Relaxed structures: AlB4N5

In AlB4N5, every Al atom was replaced by Ga or In. Each began in the structure of AlB4N5, and the atoms and the lattice relaxed within its symmetry.

AlB4N5 (R3m), relaxed in optB88-vdW (CP2K):
{"group": "R3m", "cell": {"a": 2.684, "c": 32.978}, "sites": [["Al", "3a", 0, 0, 0.9995], ["B", "3a", 0, 0, 0.1989], ["B", "3a", 0, 0, 0.4061], ["B", "3a", 0, 0, 0.5954], ["B", "3a", 0, 0, 0.8025], ["N", "3a", 0, 0, 0.0568], ["N", "3a", 0, 0, 0.2459], ["N", "3a", 0, 0, 0.4532], ["N", "3a", 0, 0, 0.6421], ["N", "3a", 0, 0, 0.8496]]}

GaB4N5 (R3m), relaxed in PBEsol (VASP):
{"group": "R3m", "cell": {"a": 2.676, "c": 33.25}, "sites": [["B", "3a", 0, 0, 0.1985], ["B", "3a", 0, 0, 0.4074], ["B", "3a", 0, 0, 0.5941], ["B", "3a", 0, 0, 0.803], ["Ga", "3a", 0, 0, 0.0006], ["N", "3a", 0, 0, 0.0588], ["N", "3a", 0, 0, 0.2448], ["N", "3a", 0, 0, 0.4539], ["N", "3a", 0, 0, 0.6394], ["N", "3a", 0, 0, 0.8494]]}

GaB4N5 (R3m), relaxed in optB88-vdW (CP2K):
{"group": "R3m", "cell": {"a": 2.7, "c": 33.523}, "sites": [["B", "3a", 0, 0, 0.1985], ["B", "3a", 0, 0, 0.4078], ["B", "3a", 0, 0, 0.5939], ["B", "3a", 0, 0, 0.8032], ["Ga", "3a", 0, 0, 0.0005], ["N", "3a", 0, 0, 0.0591], ["N", "3a", 0, 0, 0.2446], ["N", "3a", 0, 0, 0.454], ["N", "3a", 0, 0, 0.639], ["N", "3a", 0, 0, 0.8493]]}
